Relaxed structures: Mg2Si

In Mg2Si, one Mg atom in 16 (12-fold site) was replaced by Cu or Ba. All runs used one cell of 24 atoms, in which the atoms and the lattice relaxed.

Mg2Si (Pnma), relaxed in optPBE-vdW (VASP):
{"group": "Pnma", "cell": {"a": 7.054, "b": 4.199, "c": 8.032}, "sites": [["Mg", "4c", 0.0328, 0.25, 0.1643], ["Mg", "4c", 0.1389, 0.25, 0.5608], ["Si", "4c", 0.2467, 0.75, 0.374]]}

Cu substituting for Mg (12-fold site) in Mg2Si (Pnma), 1 in 16, relaxed in r2SCAN (our DFT code):
24
Lattice="-6.9597 4.1296 -0.0061 6.9597 4.1296 0.0061 -0.0069 4.1296 -7.9247" pbc="T T T"
Mg 4.508 9.292 -7.481
Cu -2.717 9.292 -7.405
Si 1.823 9.292 -6.954
Si 1.767 5.162 -6.896
Mg -0.269 7.314 -6.608
Mg -0.269 11.269 -6.608
Mg 3.266 7.192 -5.351
Mg -3.694 7.262 -5.357
Si -1.736 9.292 -5.079
Si -1.723 5.162 -4.965
Mg 0.997 9.292 -4.461
Mg 0.953 5.162 -4.436
Mg -1.001 3.074 -3.458
Mg -1.001 7.25 -3.458
Si 1.729 3.084 -2.967
Si 1.729 7.24 -2.967
Mg 3.693 5.162 -2.657
Mg -3.217 5.162 -2.593
Mg 0.233 1.032 -1.287
Mg 0.257 5.162 -1.303
Si -1.768 3.231 -0.929
Si -1.768 7.092 -0.929
Mg 2.542 3.041 -0.471
Mg -4.417 3.153 -0.477

Cu substituting for Mg (12-fold site) in Mg2Si (Pnma), 1 in 16, relaxed in PBEsol (our DFT code):
24
Lattice="-6.9459 4.1066 -0.0064 6.9459 4.1066 0.0064 -0.0073 4.1066 -7.918" pbc="T T T"
Mg 4.509 9.24 -7.5
Cu -2.712 9.24 -7.397
Si 1.768 5.133 -6.867
Si 1.83 9.24 -6.932
Mg -0.264 7.264 -6.599
Mg -0.264 11.216 -6.599
Mg -3.689 7.206 -5.352
Mg 3.257 7.167 -5.346
Si -1.744 9.24 -5.101
Si -1.716 5.133 -4.987
Mg 0.978 9.24 -4.457
Mg 0.949 5.133 -4.418
Mg -1.008 3.056 -3.457
Mg -1.008 7.21 -3.457
Si 1.721 3.06 -2.947
Si 1.721 7.207 -2.947
Mg 3.682 5.133 -2.658
Mg -3.221 5.133 -2.606
Mg 0.236 1.027 -1.288
Mg 0.28 5.133 -1.306
Si -1.764 3.248 -0.93
Si -1.764 7.019 -0.93
Mg 2.541 3.021 -0.465
Mg -4.405 3.139 -0.471

Cu substituting for Mg (12-fold site) in Mg2Si (Pnma), 1 in 16, relaxed in optPBE-vdW (VASP):
24
Lattice="-7.0141 4.1413 -0.0001 7.0141 4.1413 0.0001 -0.0002 4.1413 -7.9707" pbc="T T T"
Mg 4.542 9.318 -7.531
Cu -2.736 9.318 -7.442
Si 1.845 9.318 -6.986
Si 1.76 5.177 -6.926
Mg -0.275 7.339 -6.659
Mg -0.275 11.297 -6.659
Mg 3.291 7.213 -5.367
Mg -3.723 7.281 -5.367
Si -1.739 9.318 -5.104
Si -1.737 5.177 -5.001
Mg 0.956 5.177 -4.454
Mg 1.005 9.318 -4.487
Mg -0.994 3.085 -3.485
Mg -0.994 7.269 -3.485
Si 1.747 3.093 -2.974
Si 1.747 7.26 -2.974
Mg 3.739 5.177 -2.686
Mg -3.237 5.177 -2.62
Mg 0.236 1.035 -1.288
Mg 0.262 5.177 -1.297
Si -1.777 3.225 -0.956
Si -1.777 7.128 -0.956
Mg 2.572 3.047 -0.472
Mg -4.442 3.165 -0.472

Cu substituting for Mg (12-fold site) in Mg2Si (Pnma), 1 in 16, relaxed in HSE06 (our DFT code):
24
Lattice="-6.9635 4.1269 -0.0031 6.9635 4.1269 0.0031 -0.0035 4.1269 -7.9555" pbc="T T T"
Mg 4.511 9.286 -7.508
Cu -2.685 9.286 -7.435
Si 1.828 9.285 -6.973
Si 1.758 5.159 -6.912
Mg -0.28 7.316 -6.647
Mg -0.28 11.255 -6.647
Mg 3.265 7.185 -5.36
Mg -3.699 7.259 -5.363
Si -1.725 9.285 -5.088
Si -1.723 5.159 -4.991
Mg 1.007 9.286 -4.478
Mg 0.958 5.159 -4.45
Mg -0.997 3.075 -3.479
Mg -0.997 7.242 -3.479
Si 1.729 3.083 -2.968
Si 1.729 7.235 -2.968
Mg 3.708 5.159 -2.673
Mg -3.217 5.159 -2.615
Mg 0.234 1.032 -1.278
Mg 0.253 5.159 -1.293
Si -1.77 3.207 -0.958
Si -1.77 7.111 -0.958
Mg 2.541 3.037 -0.47
Mg -4.422 3.153 -0.473

Ba substituting for Mg (12-fold site) in Mg2Si (Pnma), 1 in 16, relaxed in r2SCAN (our DFT code):
24
Lattice="-7.3252 4.2909 -0.12 7.3252 4.2909 0.12 -0.1404 4.2909 -8.1011" pbc="T T T"
Si 1.214 9.655 -7.29
Si 1.879 5.364 -7.103
Mg 3.933 9.655 -6.827
Mg -0.335 7.118 -6.743
Mg 6.99 7.9 -6.623
Mg -3.915 7.933 -5.395
Mg 3.41 7.085 -5.275
Si -1.918 9.655 -4.914
Si -1.785 5.364 -4.805
Mg 0.752 9.655 -4.72
Mg 0.889 5.364 -4.579
Mg -1.132 3.182 -3.336
Mg -3.915 5.364 -3.317
Mg -1.132 7.545 -3.336
Si 1.724 3.177 -3.103
Si 1.724 7.551 -3.103
Mg 3.804 5.364 -2.644
Mg 0.84 5.364 -1.738
Mg -6.712 5.364 -1.553
Si -1.885 2.286 -0.814
Si 5.44 4.151 -0.694
Mg -4.674 3.129 -0.571
Mg 2.651 3.307 -0.451
Ba -2.067 5.364 -0.059

Ba substituting for Mg (12-fold site) in Mg2Si (Pnma), 1 in 16, relaxed in PBEsol (our DFT code):
24
Lattice="-7.2376 4.2451 -0.1092 7.2376 4.2451 0.1092 -0.126 4.2451 -8.1447" pbc="T T T"
Ba -2.184 9.551 -8.127
Si 1.188 9.551 -7.324
Si 1.893 5.306 -7.128
Mg 3.89 9.551 -6.931
Mg -0.308 7.057 -6.791
Mg 6.929 7.801 -6.682
Mg -3.83 7.782 -5.4
Mg 3.408 7.075 -5.29
Si -1.859 9.551 -4.952
Si -1.807 5.306 -4.89
Mg 0.812 9.551 -4.727
Mg 0.89 5.306 -4.617
Mg -1.133 3.162 -3.359
Mg -1.133 7.451 -3.359
Mg -3.802 5.306 -3.182
Si 1.707 3.157 -3.111
Si 1.707 7.456 -3.111
Mg 3.725 5.306 -2.701
Mg 0.754 5.306 -1.739
Mg -6.633 5.306 -1.555
Si -1.864 2.282 -0.847
Si 5.373 4.085 -0.738
Mg -4.617 3.105 -0.587
Mg 2.62 3.263 -0.478

Ba substituting for Mg (12-fold site) in Mg2Si (Pnma), 1 in 16, relaxed in optPBE-vdW (VASP):
24
Lattice="-7.3466 4.3034 -0.1072 7.3466 4.3034 0.1072 -0.1256 4.3034 -8.1592" pbc="T T T"
Ba -2.204 9.683 -8.174
Si 1.232 9.683 -7.334
Si 1.908 5.379 -7.159
Mg 3.96 9.683 -6.898
Mg -0.293 7.138 -6.829
Mg 7.054 7.923 -6.722
Mg -3.908 7.925 -5.41
Mg 3.438 7.137 -5.303
Si -1.798 5.379 -4.855
Si -1.921 9.683 -4.935
Mg 0.762 9.683 -4.746
Mg 0.897 5.379 -4.627
Mg -1.144 3.2 -3.357
Mg -1.144 7.558 -3.357
Mg -3.894 5.379 -3.27
Si 1.729 3.189 -3.124
Si 1.729 7.57 -3.124
Mg 3.806 5.379 -2.682
Mg 0.814 5.379 -1.748
Mg -6.732 5.379 -1.557
Si -1.892 2.307 -0.829
Si 5.454 4.148 -0.722
Mg -4.68 3.141 -0.575
Mg 2.667 3.314 -0.468

Ba substituting for Mg (12-fold site) in Mg2Si (Pnma), 1 in 16, relaxed in HSE06 (our DFT code):
24
Lattice="-7.3091 4.2793 -0.1109 7.3091 4.2793 0.1109 -0.1295 4.2793 -8.1297" pbc="T T T"
Ba -2.194 9.628 -8.147
Si 1.223 9.628 -7.31
Si 1.902 5.349 -7.128
Mg 3.938 9.628 -6.879
Mg -0.303 7.098 -6.795
Mg 7.006 7.88 -6.684
Mg -3.886 7.887 -5.39
Mg 3.423 7.091 -5.279
Si -1.909 9.628 -4.925
Si -1.792 5.349 -4.841
Mg 0.761 9.628 -4.732
Mg 0.891 5.349 -4.601
Mg -1.142 3.179 -3.345
Mg -3.882 5.349 -3.282
Mg -1.142 7.519 -3.345
Si 1.72 3.172 -3.111
Si 1.72 7.527 -3.111
Mg 3.788 5.349 -2.67
Mg 0.807 5.349 -1.738
Mg -6.7 5.349 -1.555
Si -1.884 2.288 -0.821
Si 5.425 4.131 -0.71
Mg -4.662 3.123 -0.577
Mg 2.648 3.296 -0.466
